MgZnHg6SeSTe6 (R3m)

This crystal was modelled from CdHg3SeTe3 (R3m; itself made from CdHg3Te4 by substitution) by replacing 50% of the Se by S in an ordered pattern, then replacing Cd by Zn, then replacing 50% of the Zn by Mg in an ordered pattern.

Method
PBEsol: plane-wave DFT (VASP), gave the structure
MACE-MPA-0: machine-learned potential, relaxed for itself

Computing times, on virtual CPUs of a shared server
Method | k-points | One run
PBEsol (VASP) | 3×3×3 | 4.3 min on 2 CPUs
MACE-MPA-0 | n/a | under 1 s on 1 CPU
One run is the wall time to compute the 16-atom cell from scratch, at fixed geometry with those k-points, plus any analysis of its bands, orbitals and charges, which differs between methods.

The formation energy's elemental references include the S8 molecule.

Properties
Method | Formation energy (eV/atom) | Volume per atom (Å³) | Bulk modulus (GPa)
PBEsol | −0.260 | 31.49 | n/a
MACE-MPA-0 | −0.312 | 33.63 | 37

It has no band gap in PBEsol.

Stability
At 0 K, MACE-MPA-0 finds no imaginary vibration at the zone centre. Its PBEsol energy of mixing from Zn2Hg6SeSTe6 and Mg2Hg6SeSTe6 in the R3m structure is +6 meV/atom.

Structure
The crystal is trigonal (R3m). Its primitive cell in extended XYZ format, in Å:
16
Lattice="4.4605 -7.7259 0 4.4605 7.7259 0 0 5.1506 7.3098" pbc="T T T"
S 4.461 2.575 1.005
Se 4.461 -2.575 4.412
Mg 4.461 -2.575 6.946
Zn 4.461 2.575 3.355
Te 6.535 1.378 4.578
Te 2.126 -1.228 0.921
Te 2.386 1.378 4.578
Te 6.795 -1.228 0.921
Te 4.461 4.971 4.578
Te 4.461 -5.27 0.921
Hg 6.655 6.459 3.743
Hg 2.295 3.825 0.139
Hg 2.266 6.459 3.743
Hg 6.626 3.825 0.139
Hg 4.461 10.26 3.743
Hg 4.461 0.075 0.139

Mg has 1 Se at 2.53 and 3 Te at 2.77 Å; Zn has 1 S at 2.35 and 3 Te at 2.69 Å.